Orthorhombic La2AgAuIn4 from first principles

This crystal was built from LaAuGa2 (Cmcm) by replacing 50% of the Au by Ag in an ordered pattern, then replacing Ga by In.

r2SCAN: meta-GGA DFT (our DFT code), gave the structure
HSE06: hybrid DFT (our DFT code), relaxed for itself
PBEsol: plane-wave DFT (our DFT code), relaxed for itself
r2SCAN+rVV10+SOC: meta-GGA DFT (our DFT code), relaxed for itself

Computing times, on virtual CPUs of a shared AMD EPYC server
Method | k-points | One run
r2SCAN (our DFT code) | 9×9×6 | 3.5 min on 1 CPU
r2SCAN (GPAW) | 9×9×6 | not given
PBEsol (our DFT code) | 9×9×6 | 2 min on 1 CPU
r2SCAN+rVV10+SOC (our DFT code) | 9×9×6 | 2 min on 6 CPUs
HSE06 (our DFT code) | 7×7×5 | 86 s on 8 CPUs
One run is the wall time to compute the 8-atom cell from scratch, at fixed geometry with those k-points, plus any analysis of its bands, orbitals and charges, which differs between methods.

HSE06 tends to make a metal's bands too wide and its moments too large, so a GGA is often nearer to measurement. The density of states is a broadened average over interpolated bands, and can be 20% or more from the value at the Fermi level itself.

The crystal is orthorhombic, Amm2 (No. 38), with a = 7.365 Å, b = 4.835 Å, c = 11.194 Å. Its sites are In 4c (0.300, 0, 0.3716), 4c (0.200, 0, 0.6287); La 2b (1/2, 0, 0.0887), 2a (0, 0, 0.9110); Ag 2b (1/2, 0, 0.7984); Au 2a (0, 0, 0.2013).

Property | r2SCAN | HSE06 | PBEsol | r2SCAN+rVV10+SOC
Formation energy (eV/atom) | −0.604 | −0.600 | −0.539 | −0.620
Volume per atom (Å³) | 24.91 | 24.90 | 24.03 | 24.38
Bulk modulus (GPa) | n/a | 68 | 74 | n/a
Density of states at E_F (states/eV per atom) | 0.43 | 0.38 | 0.45 | 0.42
Shear modulus (GPa) | n/a | 33 | 34 | n/a
Debye temperature from elasticity (K) | n/a | 221 | 223 | n/a
Highest phonon at Γ (cm⁻¹) | n/a | 161 | 162 | n/a

It has no band gap in r2SCAN. It has none in HSE06 either.

At 0 K, PBEsol finds no imaginary vibration at the zone centre.